Relaxed structures: TaTe2

In TaTe2, every Te atom was replaced by S or Se. Each began in the structure of TaTe2, and the atoms and the lattice relaxed within its symmetry.

TaS2 (C2/m), relaxed in PBE+D3(BJ) (VASP):
{"group": "C2/m", "cell": {"a": 5.764, "b": 3.33, "c": 5.79, "beta": 90.07}, "sites": [["S", "4i", 0.1664, 0.5, 0.7332], ["Ta", "2a", 0, 0, 0]]}

TaSe2 (C2/m), relaxed in PBE+D3(BJ) (VASP):
{"group": "C2/m", "cell": {"a": 13.506, "b": 3.431, "c": 8.642, "beta": 109.41}, "sites": [["Se", "4i", 0.0104, 0, 0.3112], ["Se", "4i", 0.1487, 0.5, 0.0127], ["Se", "4i", 0.1962, 0.5, 0.6328], ["Ta", "2a", 0, 0, 0], ["Ta", "4i", 0.1499, 0.5, 0.3041]]}
